MgY4Ni (F-43m)

The starting structure is Materials Project mp-1207825.

VASP relaxed the atoms and the lattice in PBE, with PBE PAW potentials (Mg, Ni_pv, Y_sv), a 520 eV cutoff, Gaussian smearing of 0.1 eV and 4×4×4 k-points along the computed cell's own vectors. The spins are collinear and spin–orbit coupling is left out, so no moment has an orbital part. An atom's moment is the part within a sphere round it, so the atoms' moments needn't add up to the cell's.

Computing times, on virtual CPUs of a shared Intel Xeon server
Method | k-points | Work | Runs | Total CPU time
PBE (VASP) | 4×4×4 | 1 cell of 24 atoms, relaxed | 4 | 9.1 h
A total includes any relaxation, mostly from another method's geometry, and further runs for band edges, spin states, other properties or references, whose cells and meshes can differ.

The PBE formation energy is against the pure elements, each relaxed by the same method, and has no fitted corrections. In a test on known compounds, such values lay typically 0.05 eV per atom from measured enthalpies, and over 0.18 in one case of ten. It doesn't show whether the crystal is stable against other compounds.

The crystal is cubic (F-43m). Its 24-atom cell in JSON:
{"lattice_angstrom": [[0.0, 6.8274, 6.8274], [6.8274, 0.0, 6.8274], [6.8274, 6.8274, 0.0]], "species": ["Mg", "Mg", "Mg", "Mg", "Ni", "Ni", "Ni", "Ni", "Y", "Y", "Y", "Y", "Y", "Y", "Y", "Y", "Y", "Y", "Y", "Y", "Y", "Y", "Y", "Y"], "fractional": [[0.4205, 0.7384, 0.4205], [0.4205, 0.4205, 0.4205], [0.7384, 0.4205, 0.4205], [0.4205, 0.4205, 0.7384], [0.8582, 0.4254, 0.8582], [0.8582, 0.8582, 0.8582], [0.4254, 0.8582, 0.8582], [0.8582, 0.8582, 0.4254], [0.812, 0.188, 0.188], [0.188, 0.812, 0.812], [0.188, 0.188, 0.812], [0.812, 0.812, 0.188], [0.812, 0.188, 0.812], [0.188, 0.812, 0.188], [0.4353, 0.0647, 0.0647], [0.0647, 0.4353, 0.4353], [0.0647, 0.0647, 0.4353], [0.4353, 0.4353, 0.0647], [0.4353, 0.0647, 0.4353], [0.0647, 0.4353, 0.0647], [0.6537, 0.0389, 0.6537], [0.6537, 0.6537, 0.6537], [0.0389, 0.6537, 0.6537], [0.6537, 0.6537, 0.0389]]}

Spin moments in μB, in the same order of atoms:
PBE: 0.00 0.00 0.00 0.00 0.00 0.00 0.00 0.00 0.00 0.00 0.00 0.00 0.00 0.00 0.00 0.00 0.00 0.00 0.00 0.00 0.00 0.00 0.00 0.00

Net spin moment of the 24-atom cell: PBE gives 0.00 μB
Formation energy: PBE gives −0.213 eV/atom
Volume: PBE gives 26.52 Å³ per atom

In PBE the state given has no atom with a moment of 0.1 μB or more, and no gap or one of under 0.1 eV. Its spins started with sizes of 1.5 μB on Ni. The crystal was first relaxed from a start with parallel spins, and two other patterns of signs were then tried at that geometry. Both ended with much the same moments as the first. An order that wasn't tried may lie lower. The relaxation kept the symmetry of the atoms and their starting spins. Any distortions of under 0.02 Å were then averaged out.

The measured lattice constant a is 13.676 Å (Tuncel et al., 2009; the middle of 3 reports), while PBE gives 13.655 Å.